Relaxed structures: La2NiO4

In La2NiO4, every Ni atom was replaced by Co, Pd or Pt. Each began in the structure of La2NiO4, and the atoms and the lattice relaxed within its symmetry.

La2NiO4 (I4/mmm), spin-polarized, unstable to distortion according to a learned potential, relaxed in PBEsol (VASP):
{"group": "I4/mmm", "cell": {"a": 3.755, "c": 12.805}, "sites": [["La", "4e", 0, 0, 0.363], ["Ni", "2a", 0, 0, 0], ["O", "4c", 0, 0.5, 0], ["O", "4e", 0, 0, 0.1804]]}

La2PdO4 (I4/mmm), unstable to distortion according to a learned potential, relaxed in PBEsol (VASP):
{"group": "I4/mmm", "cell": {"a": 3.93, "c": 13.004}, "sites": [["La", "4e", 0, 0, 0.3616], ["O", "4c", 0, 0.5, 0], ["O", "4e", 0, 0, 0.1921], ["Pd", "2a", 0, 0, 0]]}

La2PtO4 (I4/mmm), unstable to distortion according to a learned potential, relaxed in PBEsol (VASP):
{"group": "I4/mmm", "cell": {"a": 3.9, "c": 13.609}, "sites": [["La", "4e", 0, 0, 0.3581], ["O", "4c", 0, 0.5, 0], ["O", "4e", 0, 0, 0.1986], ["Pt", "2a", 0, 0, 0]]}

La2PtO4 (I4/mmm), held on the lattice of La2NiO4, relaxed in PBEsol (VASP):
{"group": "I4/mmm", "cell": {"a": 3.754, "c": 12.808}, "sites": [["La", "4e", 0, 0, 0.3603], ["O", "4c", 0, 0.5, 0], ["O", "4e", 0, 0, 0.1947], ["Pt", "2a", 0, 0, 0]]}
